Computed properties of LiNi2Tl (P63/mmc)

This crystal was modelled from LiCo2Tl (P63/mmc; itself made from LiCu2Sn by substitution) by replacing Co by Ni.

Method
The geometry is from PBEsol (VASP, 520 eV cutoff) under symmetry constraints. Values from the machine-learned potential SevenNet-l3i5 follow a separate relaxation.

Computing times, on virtual CPUs of a shared server
Method | k-points | One run
PBEsol (VASP) | 11×11×5 | 95 s on 1 CPU
SevenNet-l3i5 | n/a | under 1 s on 1 CPU
One run is the wall time to compute the 8-atom cell from scratch, at fixed geometry with those k-points, plus any analysis of its bands, orbitals and charges, which differs between methods.

The density of states is a broadened average over interpolated bands, and can be 20% or more from the value at the Fermi level itself. The properties listed below are for a state with no moment on Ni.

Structure
data_LiNi2Tl
_symmetry_space_group_name_H-M 'P63/mmc'
_symmetry_Int_Tables_number 194
_cell_length_a 4.171
_cell_length_b 4.171
_cell_length_c 7.506
_cell_angle_alpha 90
_cell_angle_beta 90
_cell_angle_gamma 120
loop_
_atom_site_label
_atom_site_fract_x
_atom_site_fract_y
_atom_site_fract_z
Li1 0 0 0
Ni1 0.6667 0.3333 0.0905
Tl1 0.3333 0.6667 0.25

Properties
Property | PBEsol | SevenNet-l3i5
Formation energy (eV/atom) | 0.051 | 0.051
Volume per atom (Å³) | 14.14 | 15.06
Bulk modulus (GPa) | n/a | 77
Density of states at E_F (states/eV per atom) | 0.61 | n/a

It has no band gap in PBEsol, and the states at the Fermi level are mainly Ni d.

Stability
At 0 K, SevenNet-l3i5 finds no imaginary vibration in a supercell of 32 atoms. In PBEsol it is unstable against its elements.